Relaxed structures: FeBe3

A uniaxial stress strained FeBe3 along [110]. Positive strain is tensile. The atoms and the rest of the lattice relaxed, so that the only stress is the imposed one.

FeBe3 (P4/mmm), spin-polarized, not the ground state, relaxed in rev-vdW-DF2 (VASP):
{"group": "P4/mmm", "cell": {"a": 3.199, "c": 3.273}, "sites": [["Be", "1c", 0.5, 0.5, 0], ["Be", "2e", 0, 0.5, 0.5], ["Fe", "1a", 0, 0, 0]]}

FeBe3 (P4/mmm), -1.6% uniaxial strain along [110], spin-polarized, not the ground state, relaxed in PBEsol (our DFT code):
{"group": "Cmmm", "cell": {"a": 4.431, "b": 4.487, "c": 3.283}, "sites": [["Be", "2b", 0, 0.5, 0], ["Be", "4f", 0.25, 0.25, 0.5], ["Fe", "2a", 0, 0, 0]]}

FeBe3 (P4/mmm), -1.6% uniaxial strain along [110], spin-polarized, not the ground state, relaxed in rev-vdW-DF2 (VASP):
{"group": "Cmmm", "cell": {"a": 4.452, "b": 4.51, "c": 3.304}, "sites": [["Be", "2b", 0, 0.5, 0], ["Be", "4f", 0.25, 0.25, 0.5], ["Fe", "2a", 0, 0, 0]]}

FeBe3 (P4/mmm), -1.6% uniaxial strain along [110], spin-polarized, not the ground state, relaxed in r2SCAN (our DFT code):
{"group": "Cmmm", "cell": {"a": 4.596, "b": 4.658, "c": 3.157}, "sites": [["Be", "2b", 0, 0.5, 0], ["Be", "4f", 0.25, 0.25, 0.5], ["Fe", "2a", 0, 0, 0]]}

FeBe3 (P4/mmm), -1.6% uniaxial strain along [110], spin-polarized, not the ground state, relaxed in r2SCAN-L (VASP) (doubtful: it relaxed to a cell whose proportions differ from the given one's by over 8%):
{"group": "Cmmm", "cell": {"a": 4.626, "b": 4.68, "c": 3.119}, "sites": [["Be", "2b", 0, 0.5, 0], ["Be", "4f", 0.25, 0.25, 0.5], ["Fe", "2a", 0, 0, 0]]}

FeBe3 (P4/mmm), -1.6% uniaxial strain along [110], spin-polarized, not the ground state, relaxed in HSE06 (our DFT code) (doubtful: it relaxed to a cell whose proportions differ from the given one's by over 8%):
{"group": "Cmmm", "cell": {"a": 4.714, "b": 4.786, "c": 3.08}, "sites": [["Be", "2b", 0, 0.5, 0], ["Be", "4f", 0.25, 0.25, 0.5], ["Fe", "2a", 0, 0, 0]]}

FeBe3 (P4/mmm), -0.8% uniaxial strain along [110], spin-polarized, not the ground state, relaxed in PBEsol (our DFT code):
{"group": "Cmmm", "cell": {"a": 4.467, "b": 4.495, "c": 3.268}, "sites": [["Be", "2b", 0, 0.5, 0], ["Be", "4f", 0.25, 0.25, 0.5], ["Fe", "2a", 0, 0, 0]]}

FeBe3 (P4/mmm), +0.8% uniaxial strain along [110], spin-polarized, not the ground state, relaxed in PBEsol (our DFT code):
{"group": "Cmmm", "cell": {"a": 4.513, "b": 4.539, "c": 3.234}, "sites": [["Be", "2b", 0, 0.5, 0], ["Be", "4f", 0.25, 0.25, 0.5], ["Fe", "2a", 0, 0, 0]]}

FeBe3 (P4/mmm), +0.8% uniaxial strain along [110], spin-polarized, not the ground state, relaxed in rev-vdW-DF2 (VASP):
{"group": "Cmmm", "cell": {"a": 4.534, "b": 4.561, "c": 3.255}, "sites": [["Be", "2b", 0, 0.5, 0], ["Be", "4f", 0.25, 0.25, 0.5], ["Fe", "2a", 0, 0, 0]]}

FeBe3 (P4/mmm), +1.6% uniaxial strain along [110], spin-polarized, not the ground state, relaxed in PBEsol (our DFT code):
{"group": "Cmmm", "cell": {"a": 4.525, "b": 4.575, "c": 3.213}, "sites": [["Be", "2b", 0, 0.5, 0], ["Be", "4f", 0.25, 0.25, 0.5], ["Fe", "2a", 0, 0, 0]]}

FeBe3 (P4/mmm), +1.6% uniaxial strain along [110], spin-polarized, not the ground state, relaxed in rev-vdW-DF2 (VASP):
{"group": "Cmmm", "cell": {"a": 4.545, "b": 4.597, "c": 3.236}, "sites": [["Be", "2b", 0, 0.5, 0], ["Be", "4f", 0.25, 0.25, 0.5], ["Fe", "2a", 0, 0, 0]]}

FeBe3 (P4/mmm), +1.6% uniaxial strain along [110], other dimensions held, spin-polarized, not the ground state, relaxed in PBEsol (our DFT code):
{"group": "Cmmm", "cell": {"a": 4.503, "b": 4.575, "c": 3.252}, "sites": [["Be", "2b", 0, 0.5, 0], ["Be", "4f", 0.25, 0.25, 0.5], ["Fe", "2a", 0, 0, 0]]}

FeBe3 (P4/mmm), +1.6% uniaxial strain along [110], other dimensions held, spin-polarized, not the ground state, relaxed in rev-vdW-DF2 (VASP):
{"group": "Cmmm", "cell": {"a": 4.525, "b": 4.597, "c": 3.273}, "sites": [["Be", "2b", 0, 0.5, 0], ["Be", "4f", 0.25, 0.25, 0.5], ["Fe", "2a", 0, 0, 0]]}

FeBe3 (P4/mmm), +1.6% uniaxial strain along [110], other dimensions held, spin-polarized, not the ground state, relaxed in r2SCAN (our DFT code):
{"group": "Cmmm", "cell": {"a": 4.671, "b": 4.745, "c": 3.126}, "sites": [["Be", "2b", 0, 0.5, 0], ["Be", "4f", 0.25, 0.25, 0.5], ["Fe", "2a", 0, 0, 0]]}

FeBe3 (P4/mmm), +1.6% uniaxial strain along [110], other dimensions held, spin-polarized, not the ground state, relaxed in r2SCAN-L (VASP) (doubtful: it relaxed to a cell whose proportions differ from the given one's by over 8%):
{"group": "Cmmm", "cell": {"a": 4.701, "b": 4.776, "c": 3.076}, "sites": [["Be", "2b", 0, 0.5, 0], ["Be", "4f", 0.25, 0.25, 0.5], ["Fe", "2a", 0, 0, 0]]}

FeBe3 (P4/mmm), +1.6% uniaxial strain along [110], other dimensions held, spin-polarized, not the ground state, relaxed in HSE06 (our DFT code) (doubtful: it relaxed to a cell whose proportions differ from the given one's by over 8%):
{"group": "Cmmm", "cell": {"a": 4.791, "b": 4.867, "c": 3.058}, "sites": [["Be", "2b", 0, 0.5, 0], ["Be", "4f", 0.25, 0.25, 0.5], ["Fe", "2a", 0, 0, 0]]}
